Crystal record: WRu3NiSi5 (P4mm)

WRu3NiSi5 was built from WRu3CoSi5 (P4mm; itself made from RuSi by substitution) by replacing Co by Ni.

Method
The geometry is from r2SCAN (our DFT code, 500 eV cutoff) under symmetry constraints. Values from the hybrid HSE06 (our DFT code), PBEsol (our DFT code) and the machine-learned potential MACE-MPA-0 follow a separate relaxation.

Computing times, on virtual CPUs of a shared AMD EPYC server
Method | k-points | One run
r2SCAN (our DFT code) | 11×11×2 | 83 s on 1 CPU
r2SCAN (VASP) | 11×11×2 | not given
PBEsol (our DFT code) | 11×11×2 | 50 s on 1 CPU
OFR2 (VASP) | 11×11×2 | not given
r2SCAN (our DFT code, second run) | 11×11×2 | 38 s on 1 CPU
HSE06 (our DFT code) | 10×10×2 | 97 s on 4 CPUs
MACE-MPA-0 | n/a | under 1 s on 1 CPU
One run is the wall time to compute the 10-atom cell from scratch, at fixed geometry with those k-points, plus any analysis of its bands, orbitals and charges, which differs between methods.

The properties listed below are for a state with no moment on Ni. HSE06 tends to make a metal's bands too wide and its moments too large, so a GGA is often nearer to measurement. The density of states is a broadened average over interpolated bands, and can be 20% or more from the value at the Fermi level itself.

Structure
data_WRu3NiSi5
_symmetry_space_group_name_H-M 'P4mm'
_symmetry_Int_Tables_number 99
_cell_length_a 2.936
_cell_length_b 2.936
_cell_length_c 14.404
_cell_angle_alpha 90
_cell_angle_beta 90
_cell_angle_gamma 90
loop_
_atom_site_label
_atom_site_fract_x
_atom_site_fract_y
_atom_site_fract_z
Si1 0.5 0.5 0.093
Si2 0.5 0.5 0.2948
Si3 0.5 0.5 0.5102
Si4 0.5 0.5 0.7119
Si5 0.5 0.5 0.8905
Ni1 0 0 0.8021
Ru1 0 0 0.9892
Ru2 0 0 0.1913
Ru3 0 0 0.6144
W1 0 0 0.4025

Properties
Property | r2SCAN | HSE06 | PBEsol | MACE-MPA-0
Formation energy (eV/atom) | −0.384 | −0.488 | −0.485 | −0.415
Volume per atom (Å³) | 12.41 | 12.31 | 12.38 | 12.61
Bulk modulus (GPa) | n/a | n/a | n/a | 262
Density of states at E_F (states/eV per atom) | 0.43 | 0.36 | 0.45 | n/a
Highest phonon at Γ (cm⁻¹) | n/a | n/a | 446 | 372

It has no band gap in r2SCAN. It has none in HSE06 either.

Stability
At 0 K, PBEsol finds no imaginary vibration at the zone centre.